Computed properties of Co3Pd4Sn4 (P3m1)

Co3Pd4Sn4 was built from Co3Ni4Ge4 (P3m1; itself made from Ni7Ge4 by substitution) by replacing Ge by Sn, then replacing Ni by Pd.

Structure relaxed by PBEsol in our DFT code. Also run on that structure: revTPSS (VASP). Relaxed separately: the machine-learned potential SevenNet-0.

Computing times, on virtual CPUs of a shared Intel Xeon (Granite Rapids) server
Method | k-points | One run
PBEsol (our DFT code) | 9×9×3 | 81 s on 8 CPUs
revTPSS (VASP) | 9×9×3 | not given
SevenNet-0 | n/a | under 1 s on 1 CPU
One run is the wall time to compute the 11-atom cell from scratch, at fixed geometry with those k-points, plus any analysis of its bands, orbitals and charges, which differs between methods.

The density of states is a broadened average over interpolated bands, and can be 20% or more from the value at the Fermi level itself. Bulk Co3Pd4Sn4 was computed with parallel spins. At its relaxed geometry under PBEsol, the lower of two antiparallel starts ends within 15 meV per magnetic atom, so the true order is left open.

data_Co3Pd4Sn4
_symmetry_space_group_name_H-M 'P3m1'
_symmetry_Int_Tables_number 156
_cell_length_a 4.316
_cell_length_b 4.316
_cell_length_c 10.754
_cell_angle_alpha 90
_cell_angle_beta 90
_cell_angle_gamma 120
loop_
_atom_site_label
_atom_site_fract_x
_atom_site_fract_y
_atom_site_fract_z
Co1 0 0 0.87
Co2 0.6667 0.3333 0.5285
Co3 0.3333 0.6667 0.239
Pd1 0 0 0.3702
Pd2 0 0 0.1134
Pd3 0 0 0.6243
Pd4 0.3333 0.6667 0.7386
Sn1 0.6667 0.3333 0.245
Sn2 0.6667 0.3333 0.7902
Sn3 0.3333 0.6667 0.9978
Sn4 0.3333 0.6667 0.483

Property | PBEsol | SevenNet-0 | revTPSS
Formation energy (eV/atom) | −0.233 | −0.244 | n/a
Spin moment per atom (μB) | 0.04 | n/a | 0.06
Volume per atom (Å³) | 15.77 | 16.66 | n/a
Bulk modulus (GPa) | n/a | 129 | n/a
Density of states within 0.4 eV of E_F (states/eV per atom) | 0.83 | n/a | 0.75

It has no band gap in PBEsol, and the states at the Fermi level are mainly Co d.

At 0 K, SevenNet-0 finds no imaginary vibration in a supercell of 44 atoms.